Relaxed structures: PtSi

One point defect at a time was put into PtSi: Si vacancy; Si-on-Pt antisite; Pt interstitial. The perfect cell has 32 atoms. Its lattice was held, and the atoms relaxed.

A neutral Si vacancy in PtSi (Pnma), 32-atom cell, relaxed in PBE (VASP):
31
Lattice="-5.6568 0 -5.9781 5.6568 0 -5.9781 5.6568 -7.2711 0" pbc="T T T"
Pt 0.038 -0.899 -10.808
Pt 2.878 -4.512 -10.155
Si 6.696 -6.362 -9.457
Si 1.031 -2.716 -9.469
Si 4.604 -4.579 -8.44
Si -1.053 -0.875 -8.44
Pt 2.755 -6.362 -7.871
Pt 8.486 -6.362 -7.794
Pt 2.782 -2.766 -7.764
Pt 5.615 -6.362 -7.193
Pt -0.044 -2.707 -7.165
Pt 5.613 -2.746 -7.165
Si 7.456 -4.547 -6.48
Si 1.799 -0.906 -6.48
Si 1.925 -4.643 -6.408
Si -3.732 -0.81 -6.408
Si 9.512 -6.362 -5.485
Si 3.846 -2.795 -5.467
Si -1.811 -2.658 -5.467
Pt 0.038 -4.554 -4.83
Pt 5.677 -4.495 -4.812
Pt 0.02 -0.958 -4.812
Pt 2.878 -0.941 -4.177
Pt 2.797 -4.519 -4.098
Pt -2.86 -0.934 -4.098
Si 6.632 -6.362 -3.555
Si 1.031 -2.737 -3.491
Si 4.651 -4.548 -2.532
Si -1.006 -0.906 -2.532
Pt 2.782 -2.687 -1.786
Pt 5.637 -6.362 -1.183

A neutral Si-on-Pt antisite in PtSi (Pnma), 32-atom cell, relaxed in PBE (VASP):
32
Lattice="-5.6568 0 -5.9781 5.6568 0 -5.9781 5.6568 -7.2711 0" pbc="T T T"
Pt 0.024 -0.899 -10.822
Pt 2.858 -4.5 -10.05
Si 1.016 -2.725 -9.488
Si 6.829 -6.362 -9.43
Si 4.677 -4.558 -8.471
Si -0.98 -0.895 -8.471
Pt 2.71 -6.362 -7.786
Pt 2.833 -2.683 -7.824
Si 8.469 -6.362 -7.549
Pt 5.606 -6.362 -7.18
Pt 0.012 -2.708 -7.157
Pt 5.669 -2.745 -7.157
Si 1.81 -4.509 -6.512
Si -3.847 -0.944 -6.512
Si 7.518 -4.534 -6.423
Si 1.862 -0.919 -6.423
Si 3.788 -6.362 -5.499
Si -1.797 -2.774 -5.522
Si 3.86 -2.679 -5.522
Si 9.519 -6.362 -5.268
Pt 0.024 -4.554 -4.844
Pt 5.674 -4.566 -4.846
Pt 0.017 -0.887 -4.846
Pt 2.843 -4.483 -4.227
Pt -2.814 -0.97 -4.227
Pt 2.858 -0.953 -4.072
Si 6.616 -6.362 -3.47
Si 1.016 -2.729 -3.51
Si 4.644 -4.459 -2.554
Si -1.013 -0.994 -2.554
Pt 2.833 -2.77 -1.846
Pt 5.376 -6.362 -1.237

A neutral Pt interstitial in PtSi (Pnma), 32-atom cell, relaxed in PBE (VASP):
33
Lattice="-5.6568 0 -5.9781 5.6568 0 -5.9781 5.6568 -7.2711 0" pbc="T T T"
Pt -0.078 -0.909 -10.996
Pt 2.831 -4.582 -10.116
Si 6.737 -6.119 -9.504
Si 1.08 -2.97 -9.504
Si 4.65 -4.547 -8.492
Pt 1.035 -0.909 -8.502
Si -1.293 -0.909 -8.232
Pt 2.75 -6.358 -7.804
Pt 8.619 -6.283 -7.785
Pt 2.962 -2.806 -7.785
Pt 5.691 -2.742 -7.185
Pt 5.523 -6.216 -7.038
Pt -0.133 -2.873 -7.038
Si 7.449 -4.612 -6.483
Si 1.792 -4.477 -6.483
Si -3.832 -0.909 -6.407
Si 2.004 -0.909 -6.374
Si 9.552 -6.39 -5.47
Si 3.762 -6.295 -5.489
Si -1.895 -2.794 -5.489
Si 3.895 -2.699 -5.47
Pt -0.042 -4.551 -4.853
Pt 5.614 -4.537 -4.853
Pt 0.141 -0.909 -4.86
Pt -2.553 -0.909 -4.242
Pt 2.831 -4.507 -4.138
Pt 2.862 -0.909 -4.095
Si 6.648 -6.347 -3.521
Si 0.991 -2.742 -3.521
Si 4.65 -4.541 -2.514
Si -0.891 -0.909 -2.509
Pt 2.75 -2.731 -1.826
Pt 5.691 -6.347 -1.207
